Relaxed structures: Cu2Sb2S5

Sheets with different numbers of (100) layers were taken from layered Cu2Sb2S5, stacked as in the bulk. Indices refer to the conventional cell of the ordered crystal (C2/m). Each sheet stands free in vacuum, and its atoms and in-plane lattice relaxed.

Cu2Sb2S5 (C2/m), relaxed in rVV10:
{"group": "C2/m", "cell": {"a": 17.054, "b": 3.883, "c": 6.259, "beta": 99.37}, "sites": [["Cu", "4i", 0.1295, 0, 0.8956], ["S", "2a", 0, 0, 0], ["S", "4i", 0.1553, 0, 0.5476], ["S", "4i", 0.1692, 0.5, 0.0648], ["Sb", "4i", 0.0756, 0.5, 0.3345]]}

Cu2Sb2S5 (C2/m), relaxed in r2SCAN+D3(BJ)-ATM+SOC:
{"group": "C2/m", "cell": {"a": 16.892, "b": 3.811, "c": 6.146, "beta": 98.66}, "sites": [["Cu", "4i", 0.1275, 0, 0.8953], ["S", "2a", 0, 0, 0], ["S", "4i", 0.1507, 0, 0.5439], ["S", "4i", 0.168, 0.5, 0.0643], ["Sb", "4i", 0.0733, 0.5, 0.3306]]}

A sheet of Cu2Sb2S5 (C2/m), 1 layer, relaxed in r2SCAN+D3(BJ):
9
Lattice="6.1286 0 0 0 3.7948 0 0 0 18.7027" pbc="T T F"
S 0.034 1.897 6.52
S 3.161 0 6.811
Cu 0.955 0 7.234
Sb 4.287 1.897 8.102
S 0 0 9.351
Sb 1.841 1.897 10.601
Cu 5.173 0 11.468
S 2.968 0 11.892
S 6.095 1.897 12.183

A sheet of Cu2Sb2S5 (C2/m), 1 layer, relaxed in rVV10:
9
Lattice="6.2397 0 0 0 3.8688 0 0 0 18.7027" pbc="T T F"
S 0.052 1.934 6.472
S 3.225 0 6.732
Cu 0.988 0 7.174
Sb 4.358 1.934 8.06
S 0 0 9.351
Sb 1.882 1.934 10.643
Cu 5.252 0 11.529
S 3.014 0 11.971
S 6.188 1.934 12.231

A sheet of Cu2Sb2S5 (C2/m), 1 layer, relaxed in r2SCAN+D3(BJ)-ATM+SOC:
9
Lattice="6.1332 0 0 0 3.7978 0 0 0 18.7027" pbc="T T F"
S 0.033 1.899 6.519
S 3.162 0 6.813
Cu 0.956 0 7.232
Sb 4.291 1.899 8.101
S 0 0 9.351
Sb 1.842 1.899 10.602
Cu 5.178 0 11.47
S 2.971 0 11.89
S 6.1 1.899 12.183

A sheet of Cu2Sb2S5 (C2/m), 2 layers, relaxed in r2SCAN+D3(BJ):
18
Lattice="6.1317 0 0 0 3.7953 0 0 0 27.1298" pbc="T T F"
S 0.054 1.898 6.556
S 3.183 0 6.846
Cu 0.978 0 7.272
Sb 4.31 1.898 8.137
S 0.008 0 9.389
Sb 1.86 1.898 10.617
Cu 5.182 0 11.511
S 2.97 0 11.918
S 6.114 1.898 12.198
S 4.798 0 14.932
S 1.811 1.898 15.212
Cu 5.73 1.898 15.619
Sb 2.921 0 16.513
S 4.773 1.898 17.741
Sb 0.47 0 18.993
Cu 3.802 1.898 19.858
S 1.597 1.898 20.284
S 4.726 0 20.574

A sheet of Cu2Sb2S5 (C2/m), 2 layers, relaxed in rVV10:
18
Lattice="6.2483 0 0 0 3.8687 0 0 0 27.1298" pbc="T T F"
S 0.115 1.934 6.439
S 3.295 0 6.706
Cu 1.057 0 7.143
Sb 4.433 1.934 8.03
S 0.066 0 9.331
Sb 1.954 1.934 10.611
Cu 5.313 0 11.498
S 3.07 0 11.956
S 0.008 1.934 12.189
S 4.863 0 14.941
S 1.801 1.934 15.173
Cu 5.806 1.934 15.632
Sb 2.917 0 16.518
S 4.805 1.934 17.798
Sb 0.438 0 19.1
Cu 3.814 1.934 19.986
S 1.576 1.934 20.424
S 4.756 0 20.691

A sheet of Cu2Sb2S5 (C2/m), 2 layers, relaxed in r2SCAN+D3(BJ)-ATM+SOC:
18
Lattice="6.139 0 0 0 3.801 0 0 0 27.1298" pbc="T T F"
S 0.051 1.9 6.537
S 3.181 0 6.827
Cu 0.974 0 7.252
Sb 4.311 1.9 8.114
S 0.003 0 9.37
Sb 1.856 1.9 10.601
Cu 5.185 0 11.494
S 2.97 0 11.898
S 6.117 1.9 12.182
S 4.808 0 14.948
S 1.816 1.9 15.232
Cu 5.74 1.9 15.635
Sb 2.93 0 16.529
S 4.783 1.9 17.76
Sb 0.475 0 19.016
Cu 3.812 1.9 19.878
S 1.605 1.9 20.303
S 4.735 0 20.592
